Relaxed structures: C2ClNO

Hydrostatic pressure was applied to C2ClNO. The atoms and the lattice relaxed at each pressure.

C2ClNO (P-1), relaxed in r2SCAN+D3(BJ) (our DFT code) (doubtful):
{"group": "P-1", "cell": {"a": 3.968, "b": 6.692, "c": 6.822, "alpha": 97.13, "beta": 95.69, "gamma": 104.01}, "sites": [["C", "2i", 0.2222, 0.2598, 0.9635], ["C", "2i", 0.3232, 0.1715, 0.7798], ["Cl", "2i", 0.1926, 0.2814, 0.5774], ["N", "2i", 0.1443, 0.3299, 0.11], ["O", "2i", 0.479, 0.0402, 0.7708]]}

C2ClNO (P-1), relaxed in rVV10 (our DFT code):
{"group": "P-1", "cell": {"a": 3.95, "b": 6.635, "c": 6.763, "alpha": 97.13, "beta": 95.52, "gamma": 103.79}, "sites": [["C", "2i", 0.2207, 0.261, 0.9647], ["C", "2i", 0.3236, 0.1715, 0.779], ["Cl", "2i", 0.1928, 0.2841, 0.5722], ["N", "2i", 0.142, 0.3325, 0.1139], ["O", "2i", 0.4818, 0.0374, 0.7694]]}

C2ClNO (P-1), relaxed in PBEsol+D3(BJ) (VASP):
{"group": "P-1", "cell": {"a": 3.934, "b": 6.662, "c": 6.695, "alpha": 97.48, "beta": 103.7, "gamma": 95.02}, "sites": [["C", "2i", 0.2239, 0.9667, 0.2655], ["C", "2i", 0.3268, 0.7785, 0.1757], ["Cl", "2i", 0.1953, 0.5715, 0.281], ["N", "2i", 0.1474, 0.1196, 0.3378], ["O", "2i", 0.489, 0.7707, 0.0436]]}

C2ClNO (P-1), relaxed in r2SCAN+D3(BJ)-ATM (our DFT code):
{"group": "P-1", "cell": {"a": 3.984, "b": 6.716, "c": 6.84, "alpha": 97.11, "beta": 95.74, "gamma": 104.02}, "sites": [["C", "2i", 0.2226, 0.2597, 0.963], ["C", "2i", 0.3233, 0.1717, 0.7799], ["Cl", "2i", 0.1926, 0.281, 0.5778], ["N", "2i", 0.1451, 0.3295, 0.1091], ["O", "2i", 0.479, 0.0411, 0.7711]]}

C2ClNO (P-1), relaxed in SCAN+rVV10 (VASP):
{"group": "P-1", "cell": {"a": 3.859, "b": 6.58, "c": 6.727, "alpha": 96.98, "beta": 95.63, "gamma": 104.11}, "sites": [["C", "2i", 0.2221, 0.2596, 0.9643], ["C", "2i", 0.3236, 0.1704, 0.7784], ["Cl", "2i", 0.193, 0.2809, 0.5743], ["N", "2i", 0.1444, 0.3325, 0.1133], ["O", "2i", 0.4841, 0.0357, 0.77]]}

C2ClNO (P-1), relaxed in HSE06+D3(BJ) (our DFT code):
{"group": "P-1", "cell": {"a": 4.103, "b": 6.818, "c": 6.832, "alpha": 97.37, "beta": 95.29, "gamma": 103.19}, "sites": [["C", "2i", 0.2253, 0.2615, 0.9627], ["C", "2i", 0.3273, 0.1758, 0.7784], ["Cl", "2i", 0.1991, 0.2814, 0.5778], ["N", "2i", 0.1479, 0.3292, 0.1088], ["O", "2i", 0.4824, 0.049, 0.7699]]}

C2ClNO (P-1), relaxed in vdW-DF-cx (SIESTA):
{"group": "P-1", "cell": {"a": 3.72, "b": 6.663, "c": 6.751, "alpha": 98.29, "beta": 103.27, "gamma": 94.24}, "sites": [["C", "2i", 0.2227, 0.9756, 0.2663], ["C", "2i", 0.326, 0.7817, 0.1686], ["Cl", "2i", 0.2016, 0.5738, 0.2797], ["N", "2i", 0.1365, 0.1309, 0.3445], ["O", "2i", 0.4822, 0.7714, 0.0279]]}

C2ClNO (P-1), at 1.5 GPa, relaxed in r2SCAN+D3(BJ) (our DFT code) (doubtful):
{"group": "P-1", "cell": {"a": 3.742, "b": 6.437, "c": 6.634, "alpha": 97.39, "beta": 95.45, "gamma": 104.09}, "sites": [["C", "2i", 0.2187, 0.2617, 0.9695], ["C", "2i", 0.3205, 0.1681, 0.7796], ["Cl", "2i", 0.1895, 0.2847, 0.5738], ["N", "2i", 0.137, 0.3366, 0.1199], ["O", "2i", 0.4781, 0.028, 0.7685]]}

C2ClNO (P-1), at 1.5 GPa, relaxed in rVV10 (our DFT code):
{"group": "P-1", "cell": {"a": 3.736, "b": 6.434, "c": 6.614, "alpha": 97.41, "beta": 95.39, "gamma": 103.88}, "sites": [["C", "2i", 0.2181, 0.2624, 0.9705], ["C", "2i", 0.3204, 0.1679, 0.7794], ["Cl", "2i", 0.1903, 0.2866, 0.5703], ["N", "2i", 0.136, 0.3385, 0.1227], ["O", "2i", 0.4786, 0.0253, 0.7678]]}

C2ClNO (P-1), at 1.5 GPa, relaxed in PBEsol+D3(BJ) (VASP):
{"group": "P-1", "cell": {"a": 3.672, "b": 6.42, "c": 6.502, "alpha": 97.43, "beta": 95.15, "gamma": 104.09}, "sites": [["C", "2i", 0.2195, 0.2658, 0.9729], ["C", "2i", 0.3212, 0.1703, 0.7792], ["Cl", "2i", 0.1902, 0.2841, 0.5691], ["N", "2i", 0.1391, 0.3435, 0.1285], ["O", "2i", 0.4834, 0.0276, 0.7694]]}

C2ClNO (P-1), at 1.5 GPa, relaxed in r2SCAN+D3(BJ)-ATM (our DFT code):
{"group": "P-1", "cell": {"a": 3.752, "b": 6.449, "c": 6.645, "alpha": 97.39, "beta": 95.46, "gamma": 104.06}, "sites": [["C", "2i", 0.2188, 0.2616, 0.9692], ["C", "2i", 0.3205, 0.1683, 0.7796], ["Cl", "2i", 0.1896, 0.2845, 0.5741], ["N", "2i", 0.1374, 0.3362, 0.1195], ["O", "2i", 0.4781, 0.0285, 0.7686]]}

C2ClNO (P-1), at 1.5 GPa, relaxed in SCAN+rVV10 (VASP):
{"group": "P-1", "cell": {"a": 3.674, "b": 6.386, "c": 6.57, "alpha": 97.33, "beta": 95.37, "gamma": 104.09}, "sites": [["C", "2i", 0.2178, 0.2619, 0.9718], ["C", "2i", 0.319, 0.1676, 0.7803], ["Cl", "2i", 0.1871, 0.2827, 0.5733], ["N", "2i", 0.1374, 0.3398, 0.1241], ["O", "2i", 0.4812, 0.0256, 0.77]]}

C2ClNO (P-1), at 1.5 GPa, relaxed in HSE06+D3(BJ) (our DFT code):
{"group": "P-1", "cell": {"a": 3.815, "b": 6.485, "c": 6.634, "alpha": 97.61, "beta": 95.18, "gamma": 103.52}, "sites": [["C", "2i", 0.2194, 0.2623, 0.9691], ["C", "2i", 0.3223, 0.1705, 0.778], ["Cl", "2i", 0.194, 0.2853, 0.5743], ["N", "2i", 0.1384, 0.3354, 0.1195], ["O", "2i", 0.4792, 0.0328, 0.7672]]}

C2ClNO (P-1), at 3 GPa, relaxed in r2SCAN+D3(BJ) (our DFT code):
{"group": "P-1", "cell": {"a": 3.616, "b": 6.318, "c": 6.525, "alpha": 97.43, "beta": 95.4, "gamma": 104.18}, "sites": [["C", "2i", 0.2184, 0.2631, 0.9732], ["C", "2i", 0.3202, 0.1665, 0.7799], ["Cl", "2i", 0.1883, 0.2856, 0.5715], ["N", "2i", 0.1335, 0.3409, 0.1254], ["O", "2i", 0.479, 0.0218, 0.7682]]}

C2ClNO (P-1), at 3 GPa, relaxed in rVV10 (our DFT code):
{"group": "P-1", "cell": {"a": 3.615, "b": 6.33, "c": 6.517, "alpha": 97.49, "beta": 95.35, "gamma": 103.97}, "sites": [["C", "2i", 0.2183, 0.2637, 0.9741], ["C", "2i", 0.32, 0.1663, 0.78], ["Cl", "2i", 0.1894, 0.2873, 0.5687], ["N", "2i", 0.1329, 0.3426, 0.1278], ["O", "2i", 0.4787, 0.0192, 0.7675]]}

C2ClNO (P-1), at 3 GPa, relaxed in PBEsol+D3(BJ) (VASP):
{"group": "P-1", "cell": {"a": 3.541, "b": 6.295, "c": 6.402, "alpha": 97.41, "beta": 95.25, "gamma": 104.29}, "sites": [["C", "2i", 0.2194, 0.2668, 0.9767], ["C", "2i", 0.3205, 0.1683, 0.7799], ["Cl", "2i", 0.1887, 0.285, 0.5673], ["N", "2i", 0.1348, 0.3475, 0.1335], ["O", "2i", 0.4834, 0.0206, 0.7693]]}

C2ClNO (P-1), at 3 GPa, relaxed in r2SCAN+D3(BJ)-ATM (our DFT code):
{"group": "P-1", "cell": {"a": 3.627, "b": 6.325, "c": 6.534, "alpha": 97.45, "beta": 95.4, "gamma": 104.17}, "sites": [["C", "2i", 0.2184, 0.263, 0.9729], ["C", "2i", 0.3203, 0.1666, 0.7799], ["Cl", "2i", 0.1884, 0.2856, 0.5717], ["N", "2i", 0.1337, 0.3405, 0.125], ["O", "2i", 0.4791, 0.0223, 0.7682]]}

C2ClNO (P-1), at 3 GPa, relaxed in SCAN+rVV10 (VASP):
{"group": "P-1", "cell": {"a": 3.574, "b": 6.283, "c": 6.469, "alpha": 97.36, "beta": 95.4, "gamma": 104.33}, "sites": [["C", "2i", 0.2189, 0.2639, 0.9742], ["C", "2i", 0.3205, 0.1671, 0.7799], ["Cl", "2i", 0.1892, 0.2838, 0.5699], ["N", "2i", 0.1339, 0.3435, 0.1278], ["O", "2i", 0.4831, 0.0212, 0.7696]]}

C2ClNO (P-1), at 3 GPa, relaxed in HSE06+D3(BJ) (our DFT code):
{"group": "P-1", "cell": {"a": 3.668, "b": 6.343, "c": 6.522, "alpha": 97.62, "beta": 95.18, "gamma": 103.71}, "sites": [["C", "2i", 0.2184, 0.2637, 0.9729], ["C", "2i", 0.3214, 0.1685, 0.7784], ["Cl", "2i", 0.1919, 0.2862, 0.5718], ["N", "2i", 0.1347, 0.3398, 0.1252], ["O", "2i", 0.4798, 0.0258, 0.767]]}

C2ClNO (P-1), at 6 GPa, relaxed in r2SCAN+D3(BJ) (our DFT code):
{"group": "P-1", "cell": {"a": 3.47, "b": 6.163, "c": 6.378, "alpha": 97.47, "beta": 95.44, "gamma": 104.45}, "sites": [["C", "2i", 0.2194, 0.2651, 0.9785], ["C", "2i", 0.3213, 0.165, 0.7809], ["Cl", "2i", 0.1873, 0.2864, 0.5685], ["N", "2i", 0.1281, 0.3467, 0.1321], ["O", "2i", 0.4821, 0.0149, 0.7685]]}

C2ClNO (P-1), at 6 GPa, relaxed in rVV10 (our DFT code):
{"group": "P-1", "cell": {"a": 3.469, "b": 6.192, "c": 6.383, "alpha": 97.5, "beta": 95.42, "gamma": 104.23}, "sites": [["C", "2i", 0.2201, 0.2656, 0.9792], ["C", "2i", 0.321, 0.1646, 0.7811], ["Cl", "2i", 0.1885, 0.2877, 0.5662], ["N", "2i", 0.128, 0.3482, 0.1339], ["O", "2i", 0.4809, 0.0123, 0.7679]]}

C2ClNO (P-1), at 6 GPa, relaxed in PBEsol+D3(BJ) (VASP):
{"group": "P-1", "cell": {"a": 3.385, "b": 6.148, "c": 6.262, "alpha": 97.27, "beta": 95.48, "gamma": 104.62}, "sites": [["C", "2i", 0.2222, 0.2685, 0.9824], ["C", "2i", 0.322, 0.1663, 0.7815], ["Cl", "2i", 0.1875, 0.2856, 0.5646], ["N", "2i", 0.129, 0.3532, 0.1395], ["O", "2i", 0.4862, 0.0129, 0.77]]}

C2ClNO (P-1), at 6 GPa, relaxed in r2SCAN+D3(BJ)-ATM (our DFT code):
{"group": "P-1", "cell": {"a": 3.477, "b": 6.171, "c": 6.386, "alpha": 97.47, "beta": 95.43, "gamma": 104.43}, "sites": [["C", "2i", 0.2194, 0.265, 0.9782], ["C", "2i", 0.3212, 0.165, 0.7809], ["Cl", "2i", 0.1873, 0.2864, 0.5687], ["N", "2i", 0.1284, 0.3463, 0.1317], ["O", "2i", 0.4819, 0.0152, 0.7684]]}

C2ClNO (P-1), at 6 GPa, relaxed in SCAN+rVV10 (VASP):
{"group": "P-1", "cell": {"a": 3.436, "b": 6.139, "c": 6.343, "alpha": 97.25, "beta": 95.6, "gamma": 104.51}, "sites": [["C", "2i", 0.2206, 0.2659, 0.9793], ["C", "2i", 0.32, 0.166, 0.7809], ["Cl", "2i", 0.1838, 0.2848, 0.5675], ["N", "2i", 0.1308, 0.349, 0.1341], ["O", "2i", 0.4849, 0.015, 0.7697]]}

C2ClNO (P-1), at 6 GPa, relaxed in HSE06+D3(BJ) (our DFT code):
{"group": "P-1", "cell": {"a": 3.499, "b": 6.17, "c": 6.376, "alpha": 97.59, "beta": 95.28, "gamma": 104.06}, "sites": [["C", "2i", 0.2188, 0.2657, 0.9781], ["C", "2i", 0.3217, 0.1665, 0.7794], ["Cl", "2i", 0.1894, 0.287, 0.5688], ["N", "2i", 0.1295, 0.3459, 0.1321], ["O", "2i", 0.4828, 0.018, 0.7676]]}

C2ClNO (P-1), at 6 GPa, relaxed in vdW-DF-cx (SIESTA):
{"group": "P-1", "cell": {"a": 3.373, "b": 6.191, "c": 6.324, "alpha": 97.63, "beta": 95.31, "gamma": 104.58}, "sites": [["C", "2i", 0.2253, 0.2701, 0.9868], ["C", "2i", 0.326, 0.1645, 0.7833], ["Cl", "2i", 0.1885, 0.2838, 0.5651], ["N", "2i", 0.1203, 0.3568, 0.1434], ["O", "2i", 0.4892, 0.0094, 0.7715]]}
